Relaxed structures: AuSbS2

Hydrostatic pressure was applied to AuSbS2. The atoms and the lattice relaxed at each pressure.

AuSbS2 (P3m1), at 0.5 GPa, relaxed in PBEsol (VASP):
{"group": "P3m1", "cell": {"a": 4.446, "c": 5.826}, "sites": [["Au", "1b", "1/3", "2/3", 0.4849], ["S", "1a", 0, 0, 0.3904], ["S", "1b", "1/3", "2/3", 0.9024], ["Sb", "1a", 0, 0, 0.9723]]}

AuSbS2 (P3m1), at 1 GPa, relaxed in PBEsol (VASP):
{"group": "P3m1", "cell": {"a": 4.435, "c": 5.8}, "sites": [["Au", "1b", "1/3", "2/3", 0.4838], ["S", "1a", 0, 0, 0.3913], ["S", "1b", "1/3", "2/3", 0.9034], ["Sb", "1a", 0, 0, 0.9714]]}

AuSbS2 (P3m1), at 2 GPa, relaxed in PBEsol (VASP):
{"group": "P3m1", "cell": {"a": 4.416, "c": 5.749}, "sites": [["Au", "1b", "1/3", "2/3", 0.4824], ["S", "1a", 0, 0, 0.3927], ["S", "1b", "1/3", "2/3", 0.9056], ["Sb", "1a", 0, 0, 0.9693]]}
